Relaxed structures: In3Ga3Al2N8

The amount of B in In3Ga3Al2N8 was varied, by putting it in place of one Al atom in cells of 64 and 32 atoms. In each cell the atoms and the lattice relaxed.

In3Ga3Al2N8 (C222), relaxed in HSE06:
{"group": "C222", "cell": {"a": 9.271, "b": 9.326, "c": 4.633}, "sites": [["Al", "4k", 0.25, 0.25, 0.9951], ["Ga", "2a", 0, 0, 0], ["Ga", "4h", 0, 0.2448, 0.5], ["In", "2b", 0, 0.5, 0], ["In", "4f", 0.2457, 0, 0.5], ["N", "8l", 0.1208, 0.1335, 0.2255], ["N", "8l", 0.1277, 0.357, 0.7493]]}

In3Ga3Al2N8 (C222), relaxed in PBEsol:
{"group": "C222", "cell": {"a": 9.28, "b": 9.333, "c": 4.636}, "sites": [["Al", "4k", 0.25, 0.25, 0.9959], ["Ga", "2a", 0, 0, 0], ["Ga", "4h", 0, 0.2445, 0.5], ["In", "2b", 0, 0.5, 0], ["In", "4f", 0.2458, 0, 0.5], ["N", "8l", 0.1205, 0.1336, 0.2252], ["N", "8l", 0.1276, 0.3565, 0.7491]]}

In3Ga3Al2N8 (C222), relaxed in r2SCAN+D3(BJ):
{"group": "C222", "cell": {"a": 9.248, "b": 9.323, "c": 4.623}, "sites": [["Al", "4k", 0.25, 0.25, 0.9953], ["Ga", "2a", 0, 0, 0], ["Ga", "4h", 0, 0.2444, 0.5], ["In", "2b", 0, 0.5, 0], ["In", "4f", 0.2458, 0, 0.5], ["N", "8l", 0.1207, 0.1338, 0.2245], ["N", "8l", 0.1277, 0.3561, 0.7492]]}

B substituting for Al in In3Ga3Al2N8 (C222), 12.5% B, relaxed in HSE06:
64
Lattice="-0.0045 9.2039 0 -9.3055 0.0045 0 4.655 -4.6042 9.213" pbc="T T T"
Ga -9.26 0.06 0.011
In -4.698 0.057 0.001
Ga -4.701 4.549 0.011
In -9.263 4.552 0.001
Al -2.33 6.904 0.012
B -6.98 2.304 0.072
N -1.239 1.121 1.04
N -6.108 1.333 1.018
N -7.853 3.276 1.018
N -3.416 3.483 1.04
N -5.903 5.707 1.031
N -8.062 8.106 1.031
N -1.314 5.758 1.133
N -3.345 8.05 1.133
Ga -2.282 0.01 2.293
Ga -7.047 0.064 2.254
In -4.693 2.336 2.269
In 0.038 2.268 2.269
Ga -6.913 4.544 2.254
Ga -2.373 4.594 2.293
In -4.664 6.869 2.291
In 0.004 6.939 2.291
N -6.002 -1.136 3.411
N -3.342 1.189 3.439
N -1.313 3.415 3.439
N 1.348 5.74 3.411
N -1.242 -1.11 3.55
N -3.413 5.714 3.55
N 1.238 1.119 3.574
N -5.893 3.485 3.574
Al -2.325 -2.3 4.612
In -4.66 0.001 4.611
Ga -0.008 -0.004 4.609
Al -2.327 2.302 4.594
Al 2.325 2.3 4.641
Ga -4.647 4.608 4.609
In 0.005 4.603 4.611
Al -6.982 6.906 4.565
N 1.222 -1.131 5.651
N -1.259 1.081 5.675
N -3.396 3.523 5.675
N -5.877 5.736 5.651
N -3.323 -1.183 5.752
N -5.988 1.178 5.777
N 1.333 3.427 5.777
N -1.332 5.788 5.752
Ga 2.271 -0.015 6.916
In -4.642 2.344 6.92
In -0.013 2.26 6.92
Ga 2.379 4.615 6.916
In -4.609 -2.344 6.953
In -0.041 -2.255 6.953
Ga -2.295 -0.062 6.962
Ga -2.36 4.666 6.962
N 1.33 -3.421 8.058
N 3.325 -1.184 8.058
N -3.315 1.168 8.066
N -1.34 3.436 8.066
N 1.212 1.081 8.181
N 3.438 3.519 8.181
N -3.287 -3.331 8.308
N -1.364 -1.269 8.308
Al 2.327 -2.302 9.192
Al -2.327 2.302 9.193

B substituting for Al in In3Ga3Al2N8 (C222), 12.5% B, relaxed in r2SCAN:
64
Lattice="-0.0047 9.2113 0 -9.3248 0.0047 0 4.6647 -4.608 9.2271" pbc="T T T"
Ga -9.282 0.059 0.012
In -4.707 0.057 0.001
In -9.283 4.556 0.001
Ga -4.708 4.554 0.012
Al -2.335 6.91 0.012
B -6.995 2.306 0.079
N -1.246 1.122 1.038
N -6.126 1.329 1.02
N -7.863 3.283 1.02
N -3.419 3.486 1.038
N -5.918 5.711 1.028
N -8.076 8.113 1.028
N -1.322 5.763 1.136
N -3.347 8.056 1.136
Ga -2.284 0.009 2.297
Ga -7.066 0.063 2.259
In -4.702 2.337 2.272
In 0.037 2.271 2.272
Ga -6.924 4.549 2.259
Ga -2.381 4.599 2.297
In -4.673 6.874 2.294
In 0.004 6.946 2.294
N -6.019 -1.136 3.416
N -3.344 1.189 3.445
N -1.321 3.419 3.445
N 1.355 5.744 3.416
N -1.248 -1.11 3.56
N 1.243 1.12 3.584
N -5.908 3.488 3.584
N -3.416 5.718 3.56
Al -2.33 -2.302 4.621
In -4.67 0.001 4.618
Ga -0.008 -0.004 4.615
Al -2.332 2.304 4.6
Al 2.33 2.302 4.649
Ga -4.657 4.612 4.615
In 0.005 4.607 4.618
Al -6.997 6.912 4.571
N 1.227 -1.132 5.655
N -1.264 1.081 5.677
N -3.401 3.527 5.677
N -5.892 5.74 5.655
N -3.326 -1.184 5.761
N -6.005 1.177 5.786
N 1.341 3.431 5.786
N -1.339 5.792 5.761
Ga 2.274 -0.016 6.926
In -4.652 2.346 6.93
In -0.013 2.262 6.93
Ga 2.386 4.619 6.926
In -4.618 -2.349 6.965
In -0.042 -2.254 6.965
Ga -2.298 -0.06 6.971
Ga -2.367 4.668 6.971
N 1.338 -3.424 8.069
N 3.327 -1.184 8.069
N -3.318 1.168 8.079
N -1.346 3.44 8.079
N 1.218 1.082 8.197
N 3.442 3.522 8.197
N -3.29 -3.344 8.325
N -1.37 -1.26 8.325
Al 2.332 -2.304 9.205
Al -2.332 2.304 9.206

B substituting for Al in In3Ga3Al2N8 (C222), 12.5% B, relaxed in r2SCAN+D3(BJ):
64
Lattice="-0.0082 9.189 0 -9.2949 0.0082 0 4.6515 -4.5986 9.197" pbc="T T T"
Ga -9.25 0.062 0.011
In -4.692 0.059 0.004
In -9.254 4.548 0.004
Ga -4.696 4.545 0.011
Al -2.33 6.894 0.012
B -6.973 2.303 0.074
N -1.242 1.12 1.033
N -6.108 1.331 1.018
N -7.838 3.276 1.018
N -3.409 3.479 1.033
N -5.902 5.701 1.025
N -8.053 8.095 1.025
N -1.322 5.75 1.13
N -3.337 8.038 1.13
Ga -2.277 0.011 2.29
Ga -7.04 0.065 2.251
In -4.687 2.331 2.266
In 0.036 2.267 2.266
Ga -6.907 4.541 2.251
Ga -2.374 4.588 2.29
In -4.661 6.861 2.287
In 0.001 6.927 2.287
N -6.001 -1.132 3.405
N -3.332 1.188 3.435
N -1.32 3.41 3.435
N 1.349 5.73 3.405
N -1.245 -1.109 3.548
N -3.407 5.708 3.548
N 1.241 1.117 3.571
N -5.892 3.481 3.571
Al -2.322 -2.295 4.607
In -4.655 0.003 4.603
Ga -0.008 -0.004 4.6
Al -2.326 2.299 4.587
Al 2.322 2.295 4.634
Ga -4.644 4.603 4.6
In 0.003 4.596 4.603
Al -6.977 6.898 4.556
N 1.225 -1.13 5.633
N -5.877 5.729 5.633
N -3.313 -1.178 5.742
N -1.261 1.079 5.658
N -3.39 3.519 5.658
N -1.338 5.777 5.742
N -5.987 1.177 5.766
N 1.336 3.422 5.766
In -4.604 -2.341 6.94
In -0.039 -2.25 6.94
Ga 2.265 -0.017 6.903
In -4.638 2.342 6.908
In -0.014 2.256 6.908
Ga 2.378 4.607 6.903
Ga -2.288 -0.058 6.95
Ga -2.364 4.657 6.95
N 1.336 -3.417 8.044
N 3.316 -1.182 8.044
N -3.308 1.167 8.053
N -1.344 3.431 8.053
N 1.215 1.079 8.172
N 3.429 3.511 8.172
N -3.28 -3.33 8.296
N -1.363 -1.261 8.296
Al 2.326 -2.299 9.175
Al -2.326 2.299 9.177

B substituting for Al in In3Ga3Al2N8 (C222), 25% B, relaxed in HSE06:
32
Lattice="-4.6397 4.5781 -4.5849 4.6397 -4.5781 -4.5849 -4.6254 -4.5636 -4.5849" pbc="T T T"
Ga -2.375 -4.52 -11.507
N -1.325 -5.709 -10.354
N -5.941 -1.158 -10.328
N -3.415 -3.477 -10.205
N -1.21 -1.087 -10.205
Al -2.313 -2.282 -9.156
N -3.373 -5.652 -8.116
N -8.04 -1.097 -8.13
N -1.3 -3.411 -8.037
N -3.326 -1.153 -8.037
In 0.038 -6.887 -6.91
Ga -2.341 -4.517 -6.832
In -4.593 -2.326 -6.838
In -0.032 -2.237 -6.838
Ga -2.284 -0.047 -6.832
N 1.34 -3.433 -5.769
N -3.324 1.172 -5.744
N -3.27 -3.316 -5.487
N -1.355 -1.248 -5.487
Ga -4.59 -4.521 -4.571
In -0.029 -4.524 -4.578
Al 2.32 -2.289 -4.617
In -4.596 -0.039 -4.578
Ga -0.036 -0.043 -4.571
Al -2.32 2.289 -4.606
B -2.313 -2.282 -4.516
N -1.44 -3.254 -3.572
N -3.185 -1.309 -3.572
N 3.388 -3.49 -3.531
N -1.226 1.111 -3.545
In -0.023 -2.255 -2.325
Ga -2.25 -0.043 -2.338

B substituting for Al in In3Ga3Al2N8 (C222), 25% B, relaxed in PBEsol:
32
Lattice="-4.6466 4.5819 -4.5874 4.6466 -4.5819 -4.5874 -4.6285 -4.5636 -4.5874" pbc="T T T"
Ga -2.377 -4.517 -11.517
N -1.331 -5.708 -10.363
N -5.952 -1.153 -10.335
N -3.419 -3.481 -10.21
N -1.21 -1.083 -10.21
Al -2.314 -2.282 -9.166
N -3.372 -5.649 -8.12
N -8.048 -1.091 -8.137
N -1.303 -3.412 -8.041
N -3.325 -1.152 -8.041
In 0.039 -6.886 -6.913
Ga -2.345 -4.513 -6.833
In -4.597 -2.326 -6.84
In -0.031 -2.237 -6.84
Ga -2.283 -0.05 -6.833
N 1.349 -3.438 -5.776
N -3.323 1.171 -5.747
N -3.265 -3.309 -5.483
N -1.363 -1.254 -5.483
Ga -4.592 -4.517 -4.574
In -0.027 -4.524 -4.578
Al 2.323 -2.291 -4.616
In -4.602 -0.039 -4.578
Ga -0.037 -0.047 -4.574
Al -2.323 2.291 -4.605
B -2.314 -2.282 -4.525
N -1.448 -3.251 -3.578
N -3.181 -1.312 -3.578
N 3.39 -3.496 -3.533
N -1.227 1.109 -3.549
In -0.021 -2.259 -2.326
Ga -2.251 -0.046 -2.342

B substituting for Al in In3Ga3Al2N8 (C222), 25% B, relaxed in r2SCAN:
32
Lattice="-4.6539 4.5812 -4.5911 4.6539 -4.5812 -4.5911 -4.6395 -4.5667 -4.5911" pbc="T T T"
Ga -2.386 -4.524 -11.523
N -1.337 -5.712 -10.369
N -5.967 -1.158 -10.342
N -3.423 -3.479 -10.216
N -1.216 -1.087 -10.216
Al -2.32 -2.283 -9.169
N -3.381 -5.656 -8.132
N -8.062 -1.096 -8.145
N -1.311 -3.413 -8.048
N -3.329 -1.154 -8.048
In 0.036 -6.89 -6.919
Ga -2.352 -4.52 -6.842
In -4.607 -2.328 -6.848
In -0.032 -2.238 -6.848
Ga -2.288 -0.047 -6.842
N 1.351 -3.436 -5.778
N -3.326 1.172 -5.751
N -3.281 -3.321 -5.493
N -1.359 -1.245 -5.493
Ga -4.605 -4.524 -4.577
In -0.029 -4.527 -4.584
Al 2.327 -2.291 -4.624
In -4.611 -0.04 -4.584
Ga -0.035 -0.042 -4.577
Al -2.327 2.291 -4.612
B -2.32 -2.283 -4.516
N -1.451 -3.257 -3.576
N -3.189 -1.31 -3.576
N -1.232 1.111 -3.554
N 3.395 -3.492 -3.541
In -0.022 -2.258 -2.328
Ga -2.254 -0.043 -2.341

B substituting for Al in In3Ga3Al2N8 (C222), 25% B, relaxed in r2SCAN+D3(BJ):
32
Lattice="-4.6415 4.5676 -4.5768 4.6415 -4.5676 -4.5768 -4.6255 -4.5515 -4.5768" pbc="T T T"
Ga -2.378 -4.508 -11.488
N -1.333 -5.694 -10.338
N -5.951 -1.153 -10.31
N -3.413 -3.468 -10.184
N -1.212 -1.083 -10.184
Al -2.313 -2.276 -9.142
N -3.37 -5.637 -8.106
N -8.038 -1.092 -8.121
N -1.307 -3.402 -8.023
N -3.319 -1.15 -8.023
In 0.037 -6.867 -6.897
Ga -2.346 -4.504 -6.82
In -4.594 -2.321 -6.826
In -0.032 -2.231 -6.826
Ga -2.28 -0.047 -6.82
N 1.348 -3.425 -5.761
N -3.316 1.169 -5.733
N -3.27 -3.309 -5.475
N -1.356 -1.242 -5.475
Ga -4.591 -4.509 -4.564
In -0.028 -4.512 -4.568
Al 2.321 -2.284 -4.608
In -4.598 -0.039 -4.568
Ga -0.035 -0.043 -4.564
Al -2.321 2.284 -4.597
B -2.313 -2.276 -4.505
N -1.446 -3.247 -3.565
N -3.179 -1.305 -3.565
N 3.386 -3.482 -3.53
N -1.229 1.108 -3.544
In -0.021 -2.252 -2.32
Ga -2.248 -0.043 -2.334
